Relaxed structures: AuSn

A uniaxial stress strained AuSn along [1-100]. Positive strain is tensile. The atoms and the rest of the lattice relaxed, so that the only stress is the imposed one.

AuSn (P63/mmc), relaxed in PBEsol+SOC (our DFT code):
{"group": "P6_3/mmc", "cell": {"a": 4.328, "c": 5.508}, "sites": [["Au", "2a", 0, 0, 0], ["Sn", "2c", "1/3", "2/3", 0.25]]}

AuSn (P63/mmc), relaxed in TM (VASP):
{"group": "P6_3/mmc", "cell": {"a": 4.325, "c": 5.531}, "sites": [["Au", "2a", 0, 0, 0], ["Sn", "2c", "1/3", "2/3", 0.25]]}

AuSn (P63/mmc), +1% uniaxial strain along [1-100], relaxed in r2SCAN (our DFT code) (doubtful: the k-mesh, or the interpolation on it, may be too coarse):
{"group": "Cmcm", "cell": {"a": 4.33, "b": 7.625, "c": 5.577}, "sites": [["Au", "4a", 0, 0, 0], ["Sn", "4c", 0, 0.3312, 0.75]]}

AuSn (P63/mmc), +1% uniaxial strain along [1-100], relaxed in PBEsol (VASP) (doubtful: the k-mesh, or the interpolation on it, may be too coarse):
{"group": "Cmcm", "cell": {"a": 4.305, "b": 7.585, "c": 5.528}, "sites": [["Au", "4a", 0, 0, 0], ["Sn", "4c", 0, 0.331, 0.75]]}

AuSn (P63/mmc), +1% uniaxial strain along [1-100], relaxed in TM (VASP):
{"group": "Cmcm", "cell": {"a": 4.282, "b": 7.565, "c": 5.532}, "sites": [["Au", "4a", 0, 0, 0], ["Sn", "4c", 0, 0.3289, 0.75]]}

AuSn (P63/mmc), +1% uniaxial strain along [1-100], relaxed in HSE06 (our DFT code):
{"group": "Cmcm", "cell": {"a": 4.312, "b": 7.61, "c": 5.609}, "sites": [["Au", "4a", 0, 0, 0], ["Sn", "4c", 0, 0.3307, 0.75]]}

AuSn (P63/mmc), +1% uniaxial strain along [1-100], relaxed in HISS (our DFT code):
{"group": "Cmcm", "cell": {"a": 4.294, "b": 7.58, "c": 5.589}, "sites": [["Au", "4a", 0, 0, 0], ["Sn", "4c", 0, 0.3307, 0.75]]}

AuSn (P63/mmc), +2% uniaxial strain along [1-100], relaxed in r2SCAN (our DFT code) (doubtful: the k-mesh, or the interpolation on it, may be too coarse):
{"group": "Cmcm", "cell": {"a": 4.299, "b": 7.701, "c": 5.574}, "sites": [["Au", "4a", 0, 0, 0], ["Sn", "4c", 0, 0.3288, 0.75]]}

AuSn (P63/mmc), +2% uniaxial strain along [1-100], relaxed in PBEsol (VASP) (doubtful: the k-mesh, or the interpolation on it, may be too coarse):
{"group": "Cmcm", "cell": {"a": 4.273, "b": 7.66, "c": 5.526}, "sites": [["Au", "4a", 0, 0, 0], ["Sn", "4c", 0, 0.3286, 0.75]]}

AuSn (P63/mmc), +2% uniaxial strain along [1-100], relaxed in TM (VASP):
{"group": "Cmcm", "cell": {"a": 4.239, "b": 7.64, "c": 5.533}, "sites": [["Au", "4a", 0, 0, 0], ["Sn", "4c", 0, 0.326, 0.75]]}

AuSn (P63/mmc), +2% uniaxial strain along [1-100], relaxed in HSE06 (our DFT code):
{"group": "Cmcm", "cell": {"a": 4.28, "b": 7.686, "c": 5.603}, "sites": [["Au", "4a", 0, 0, 0], ["Sn", "4c", 0, 0.3283, 0.75]]}

AuSn (P63/mmc), +2% uniaxial strain along [1-100], relaxed in HISS (our DFT code):
{"group": "Cmcm", "cell": {"a": 4.263, "b": 7.655, "c": 5.586}, "sites": [["Au", "4a", 0, 0, 0], ["Sn", "4c", 0, 0.3281, 0.75]]}

AuSn (P63/mmc), +3% uniaxial strain along [1-100], relaxed in r2SCAN (our DFT code) (doubtful: the k-mesh, or the interpolation on it, may be too coarse):
{"group": "Cmcm", "cell": {"a": 4.268, "b": 7.776, "c": 5.572}, "sites": [["Au", "4a", 0, 0, 0], ["Sn", "4c", 0, 0.3262, 0.75]]}

AuSn (P63/mmc), +3% uniaxial strain along [1-100], relaxed in PBEsol (VASP) (doubtful: the k-mesh, or the interpolation on it, may be too coarse):
{"group": "Cmcm", "cell": {"a": 4.242, "b": 7.735, "c": 5.522}, "sites": [["Au", "4a", 0, 0, 0], ["Sn", "4c", 0, 0.3261, 0.75]]}

AuSn (P63/mmc), +3% uniaxial strain along [1-100], relaxed in PBEsol+SOC (our DFT code):
{"group": "Cmcm", "cell": {"a": 4.242, "b": 7.72, "c": 5.493}, "sites": [["Au", "4a", 0, 0, 0], ["Sn", "4c", 0, 0.3265, 0.75]]}

AuSn (P63/mmc), +3% uniaxial strain along [1-100], relaxed in TM (VASP):
{"group": "Cmcm", "cell": {"a": 4.204, "b": 7.715, "c": 5.534}, "sites": [["Au", "4a", 0, 0, 0], ["Sn", "4c", 0, 0.3243, 0.75]]}

AuSn (P63/mmc), +3% uniaxial strain along [1-100], relaxed in HSE06 (our DFT code):
{"group": "Cmcm", "cell": {"a": 4.25, "b": 7.761, "c": 5.599}, "sites": [["Au", "4a", 0, 0, 0], ["Sn", "4c", 0, 0.3258, 0.75]]}

AuSn (P63/mmc), +3% uniaxial strain along [1-100], relaxed in HISS (our DFT code):
{"group": "Cmcm", "cell": {"a": 4.234, "b": 7.73, "c": 5.582}, "sites": [["Au", "4a", 0, 0, 0], ["Sn", "4c", 0, 0.3256, 0.75]]}

AuSn (P63/mmc), +3% uniaxial strain along [1-100], other dimensions held, relaxed in r2SCAN (our DFT code):
{"group": "Cmcm", "cell": {"a": 4.359, "b": 7.776, "c": 5.581}, "sites": [["Au", "4a", 0, 0, 0], ["Sn", "4c", 0, 0.3294, 0.75]]}

AuSn (P63/mmc), +3% uniaxial strain along [1-100], other dimensions held, relaxed in PBEsol (VASP):
{"group": "Cmcm", "cell": {"a": 4.336, "b": 7.735, "c": 5.532}, "sites": [["Au", "4a", 0, 0, 0], ["Sn", "4c", 0, 0.3293, 0.75]]}

AuSn (P63/mmc), +3% uniaxial strain along [1-100], other dimensions held, relaxed in TM (VASP):
{"group": "Cmcm", "cell": {"a": 4.324, "b": 7.715, "c": 5.532}, "sites": [["Au", "4a", 0, 0, 0], ["Sn", "4c", 0, 0.3295, 0.75]]}

AuSn (P63/mmc), +3% uniaxial strain along [1-100], other dimensions held, relaxed in HSE06 (our DFT code):
{"group": "Cmcm", "cell": {"a": 4.35, "b": 7.761, "c": 5.612}, "sites": [["Au", "4a", 0, 0, 0], ["Sn", "4c", 0, 0.3294, 0.75]]}

AuSn (P63/mmc), +3% uniaxial strain along [1-100], other dimensions held, relaxed in HISS (our DFT code):
{"group": "Cmcm", "cell": {"a": 4.333, "b": 7.73, "c": 5.589}, "sites": [["Au", "4a", 0, 0, 0], ["Sn", "4c", 0, 0.3293, 0.75]]}
